Tetragonal Zr2Ga3Al3 from first principles

Zr2Ga3Al3 was built from Zr2In3Al3 (P-4m2; itself made from LiAl3 by substitution) by replacing In by Ga.

We optimised the atoms and lattice with plane-wave PBE in GPAW, keeping the symmetry. For comparison we relaxed it with the machine-learned potential PET-OMAD-S and LDA (VASP).

Computing times, on virtual CPUs of a shared server
Method | k-points | One run
PBE (GPAW) | 9×9×5 | 4 min on 2 CPUs
LDA (VASP) | 9×9×5 | not given
r2SCAN (VASP) | 9×9×5 | not given
PET-OMAD-S | n/a | under 1 s on 1 CPU
One run is the wall time to compute the 8-atom cell from scratch, at fixed geometry with those k-points, plus any analysis of its bands, orbitals and charges, which differs between methods.

The density of states is a broadened average over interpolated bands, and can be 20% or more from the value at the Fermi level itself.

data_Zr2Ga3Al3
_symmetry_space_group_name_H-M 'P-4m2'
_symmetry_Int_Tables_number 115
_cell_length_a 4.102
_cell_length_b 4.102
_cell_length_c 8.261
_cell_angle_alpha 90
_cell_angle_beta 90
_cell_angle_gamma 90
loop_
_atom_site_label
_atom_site_fract_x
_atom_site_fract_y
_atom_site_fract_z
Al1 0 0.5 0.2517
Al2 0.5 0.5 0.5
Zr1 0 0 0
Zr2 0 0 0.5
Ga1 0.5 0 0.2525
Ga2 0.5 0.5 0

Method | Formation energy (eV/atom) | Volume per atom (Å³) | Bulk modulus (GPa) | Density of states at E_F (states/eV per atom)
PBE | −0.454 | 17.38 | n/a | 0.47
PET-OMAD-S | −0.503 | 16.68 | 95 | n/a
LDA | −0.506 | 16.34 | n/a | 0.45

It has no band gap in PBE.

At 0 K, PET-OMAD-S finds no imaginary vibration in a supercell of 32 atoms.